Relaxed structures: ScInAl2O6

In ScInAl2O6, one Sc atom in 4 was replaced by Ti or Ce. All runs used one cell of 40 atoms, in which the atoms and the lattice relaxed.

Ti substituting for Sc in ScInAl2O6 (R3), 1 in 4, spin-polarized, relaxed in PBEsol (VASP):
{"group": "R3", "cell": {"a": 10.241, "c": 13.537}, "sites": [["Al", "3a", 0, 0, 0.6466], ["Al", "3a", 0, 0, 0.8531], ["Al", "9b", 0.0006, 0.5014, 0.6462], ["Al", "9b", 0.1667, 0.8332, 0.1859], ["In", "3a", 0, 0, 0.3585], ["In", "9b", 0.167, 0.3356, 0.6948], ["O", "9b", 0.0007, 0.8352, 0.5809], ["O", "9b", 0.0008, 0.8327, 0.9148], ["O", "9b", 0.0008, 0.3314, 0.9151], ["O", "9b", 0.033, 0.1864, 0.0866], ["O", "9b", 0.0338, 0.6912, 0.0815], ["O", "9b", 0.1416, 0.0074, 0.7497], ["O", "9b", 0.1572, 0.4651, 0.0817], ["O", "9b", 0.1664, 0.6693, 0.9126], ["Sc", "9b", 0.0001, 0.5003, 0.1469], ["Ti", "3a", 0, 0, 0.1517]]}
